Relaxed structures: BaSr3O8

Shear strain was applied to BaSr3O8 between [001] and [100]. The strain is the decrease of the right angle between them, in hundredths of a radian. Indices refer to the conventional cell of the ordered crystal (Pmm2). Only the atoms relaxed in the strained cells.

BaSr3O8 (Pmm2), relaxed in r2SCAN (VASP):
{"group": "Pmm2", "cell": {"a": 5.004, "b": 5.36, "c": 8.257}, "sites": [["Ba", "1d", 0.5, 0.5, 0.6681], ["O", "2g", 0, 0.1407, 0.1354], ["O", "2g", 0, 0.3587, 0.6301], ["O", "2h", 0.5, 0.1398, 0.8764], ["O", "2h", 0.5, 0.3602, 0.3531], ["Sr", "1a", 0, 0, 0.8431], ["Sr", "1b", 0, 0.5, 0.3316], ["Sr", "1c", 0.5, 0, 0.1672]]}

BaSr3O8 (Pmm2), relaxed in TPSS (VASP):
{"group": "Pmm2", "cell": {"a": 5.004, "b": 5.304, "c": 8.433}, "sites": [["Ba", "1d", 0.5, 0.5, 0.6628], ["O", "2g", 0, 0.1444, 0.1336], ["O", "2g", 0, 0.355, 0.6286], ["O", "2h", 0.5, 0.1436, 0.8775], ["O", "2h", 0.5, 0.3564, 0.3555], ["Sr", "1a", 0, 0, 0.8481], ["Sr", "1b", 0, 0.5, 0.3367], ["Sr", "1c", 0.5, 0, 0.1621]]}

BaSr3O8 (Pmm2), +1.12% shear strain between [001] and [100], relaxed in r2SCAN (VASP):
{"group": "Pm", "cell": {"a": 5.004, "b": 5.358, "c": 8.259, "beta": 90.64}, "sites": [["Ba", "1b", 0.2505, 0.5, 0.668], ["O", "2c", 0.2494, 0.1398, 0.8764], ["O", "2c", 0.2503, 0.3602, 0.3531], ["O", "2c", 0.75, 0.3587, 0.6301], ["O", "2c", 0.7501, 0.1407, 0.1354], ["Sr", "1a", 0.2506, 0, 0.1671], ["Sr", "1a", 0.7493, 0, 0.8432], ["Sr", "1b", 0.7497, 0.5, 0.3317]]}

BaSr3O8 (Pmm2), +1.12% shear strain between [001] and [100], relaxed in PBEsol (VASP):
{"group": "Pm", "cell": {"a": 4.966, "b": 5.34, "c": 8.155, "beta": 90.64}, "sites": [["Ba", "1b", 0.2506, 0.5, 0.6691], ["O", "2c", 0.2495, 0.1392, 0.8756], ["O", "2c", 0.2503, 0.3608, 0.3537], ["O", "2c", 0.75, 0.3596, 0.6303], ["O", "2c", 0.7501, 0.14, 0.1354], ["Sr", "1a", 0.2506, 0, 0.1681], ["Sr", "1a", 0.7494, 0, 0.8418], ["Sr", "1b", 0.7497, 0.5, 0.3309]]}

BaSr3O8 (Pmm2), +2.25% shear strain between [001] and [100], relaxed in r2SCAN (VASP):
{"group": "Pm", "cell": {"a": 5.004, "b": 5.358, "c": 8.259, "beta": 91.29}, "sites": [["Ba", "1b", 0.2511, 0.5, 0.668], ["O", "2c", 0.2488, 0.1398, 0.8764], ["O", "2c", 0.2507, 0.3602, 0.3531], ["O", "2c", 0.75, 0.3587, 0.6302], ["O", "2c", 0.7502, 0.1407, 0.1353], ["Sr", "1a", 0.2513, 0, 0.1671], ["Sr", "1a", 0.7487, 0, 0.8431], ["Sr", "1b", 0.7495, 0.5, 0.3317]]}

BaSr3O8 (Pmm2), +2.25% shear strain between [001] and [100], relaxed in PBEsol (VASP):
{"group": "Pm", "cell": {"a": 4.966, "b": 5.34, "c": 8.156, "beta": 91.29}, "sites": [["Ba", "1b", 0.2511, 0.5, 0.6692], ["O", "2c", 0.2489, 0.1392, 0.8756], ["O", "2c", 0.2506, 0.3608, 0.3537], ["O", "2c", 0.75, 0.3596, 0.6303], ["O", "2c", 0.7503, 0.14, 0.1354], ["Sr", "1a", 0.2513, 0, 0.1681], ["Sr", "1a", 0.7487, 0, 0.8418], ["Sr", "1b", 0.7494, 0.5, 0.3309]]}

BaSr3O8 (Pmm2), +3.38% shear strain between [001] and [100], relaxed in r2SCAN (VASP):
{"group": "Pm", "cell": {"a": 5.005, "b": 5.358, "c": 8.26, "beta": 91.94}, "sites": [["Ba", "1b", 0.2517, 0.5, 0.6681], ["O", "2c", 0.2482, 0.1398, 0.8764], ["O", "2c", 0.251, 0.3602, 0.3531], ["O", "2c", 0.75, 0.3587, 0.6302], ["O", "2c", 0.7503, 0.1407, 0.1354], ["Sr", "1a", 0.2519, 0, 0.1672], ["Sr", "1a", 0.748, 0, 0.8431], ["Sr", "1b", 0.7492, 0.5, 0.3316]]}

BaSr3O8 (Pmm2), +3.38% shear strain between [001] and [100], relaxed in PBEsol (VASP):
{"group": "Pm", "cell": {"a": 4.967, "b": 5.34, "c": 8.156, "beta": 91.94}, "sites": [["Ba", "1b", 0.2517, 0.5, 0.6692], ["O", "2c", 0.2484, 0.1392, 0.8756], ["O", "2c", 0.2509, 0.3608, 0.3537], ["O", "2c", 0.75, 0.3596, 0.6303], ["O", "2c", 0.7504, 0.14, 0.1354], ["Sr", "1a", 0.2519, 0, 0.1681], ["Sr", "1a", 0.7481, 0, 0.8417], ["Sr", "1b", 0.749, 0.5, 0.3309]]}

BaSr3O8 (Pmm2), +3.38% shear strain between [001] and [100], relaxed in TPSS (VASP):
{"group": "Pm", "cell": {"a": 5.005, "b": 5.307, "c": 8.431, "beta": 91.94}, "sites": [["Ba", "1b", 0.2516, 0.5, 0.6629], ["O", "2c", 0.2482, 0.1435, 0.8773], ["O", "2c", 0.2511, 0.3565, 0.3553], ["O", "2c", 0.7501, 0.3551, 0.6288], ["O", "2c", 0.7503, 0.1443, 0.1337], ["Sr", "1a", 0.2518, 0, 0.1622], ["Sr", "1a", 0.7481, 0, 0.848], ["Sr", "1b", 0.7492, 0.5, 0.3366]]}
